Relaxed structures: VWMoRu

One point defect at a time was put into VWMoRu: Mo vacancy; W vacancy; Mo-on-W antisite. The perfect cell has 32 atoms. Its lattice was held, and the atoms relaxed.

A neutral Mo vacancy in VWMoRu (F-43m), 32-atom cell, relaxed in r2SCAN:
{"group": "F-43m", "cell": {"a": 12.313}, "sites": [["Mo", "4c", 0.25, 0.25, 0.25], ["Mo", "24f", 0, 0, 0.2489], ["Ru", "4a", 0, 0, 0], ["Ru", "4b", 0, 0, 0.5], ["Ru", "24g", 0.0025, 0.25, 0.75], ["V", "16e", 0.1254, 0.1254, 0.1254], ["V", "16e", 0.126, 0.126, 0.626], ["W", "16e", 0.1248, 0.1248, 0.3752], ["W", "16e", 0.1283, 0.1283, 0.8717]]}

A neutral Mo vacancy in VWMoRu (F-43m), 32-atom cell, relaxed in PBEsol:
{"group": "F-43m", "cell": {"a": 12.246}, "sites": [["Mo", "4c", 0.25, 0.25, 0.25], ["Mo", "24f", 0, 0, 0.2485], ["Ru", "4a", 0, 0, 0], ["Ru", "4b", 0, 0, 0.5], ["Ru", "24g", 0.0006, 0.25, 0.75], ["V", "16e", 0.1248, 0.1248, 0.1248], ["V", "16e", 0.1262, 0.1262, 0.6262], ["W", "16e", 0.1245, 0.1245, 0.3755], ["W", "16e", 0.1296, 0.1296, 0.8704]]}

A neutral W vacancy in VWMoRu (F-43m), 32-atom cell, relaxed in r2SCAN:
{"group": "F-43m", "cell": {"a": 12.313}, "sites": [["Mo", "16e", 0.1257, 0.1257, 0.1257], ["Mo", "16e", 0.1281, 0.1281, 0.6281], ["Ru", "16e", 0.1231, 0.1231, 0.8769], ["Ru", "16e", 0.1257, 0.1257, 0.3743], ["V", "4a", 0, 0, 0], ["V", "4b", 0, 0, 0.5], ["V", "24g", 0.0051, 0.25, 0.75], ["W", "4c", 0.25, 0.25, 0.25], ["W", "24f", 0, 0, 0.2527]]}

A neutral W vacancy in VWMoRu (F-43m), 32-atom cell, relaxed in PBEsol:
{"group": "F-43m", "cell": {"a": 12.246}, "sites": [["Mo", "16e", 0.1258, 0.1258, 0.1258], ["Mo", "16e", 0.1286, 0.1286, 0.6286], ["Ru", "16e", 0.1234, 0.1234, 0.8766], ["Ru", "16e", 0.1259, 0.1259, 0.3741], ["V", "4a", 0, 0, 0], ["V", "4b", 0, 0, 0.5], ["V", "24g", 0.0051, 0.25, 0.75], ["W", "4c", 0.25, 0.25, 0.25], ["W", "24f", 0, 0, 0.2529]]}

A neutral Mo-on-W antisite in VWMoRu (F-43m), 32-atom cell, relaxed in r2SCAN:
{"group": "F-43m", "cell": {"a": 12.313}, "sites": [["Mo", "4d", 0.25, 0.25, 0.75], ["Mo", "16e", 0.1253, 0.1253, 0.1253], ["Mo", "16e", 0.1254, 0.1254, 0.6254], ["Ru", "16e", 0.1228, 0.1228, 0.8772], ["Ru", "16e", 0.1255, 0.1255, 0.3745], ["V", "4a", 0, 0, 0], ["V", "4b", 0, 0, 0.5], ["V", "24g", 0.0026, 0.25, 0.75], ["W", "4c", 0.25, 0.25, 0.25], ["W", "24f", 0, 0, 0.2515]]}

A neutral Mo-on-W antisite in VWMoRu (F-43m), 32-atom cell, relaxed in PBEsol:
{"group": "F-43m", "cell": {"a": 12.246}, "sites": [["Mo", "4d", 0.25, 0.25, 0.75], ["Mo", "16e", 0.1252, 0.1252, 0.1252], ["Mo", "16e", 0.1253, 0.1253, 0.6253], ["Ru", "16e", 0.1231, 0.1231, 0.8769], ["Ru", "16e", 0.1255, 0.1255, 0.3745], ["V", "4a", 0, 0, 0], ["V", "4b", 0, 0, 0.5], ["V", "24g", 0.0026, 0.25, 0.75], ["W", "4c", 0.25, 0.25, 0.25], ["W", "24f", 0, 0, 0.2514]]}
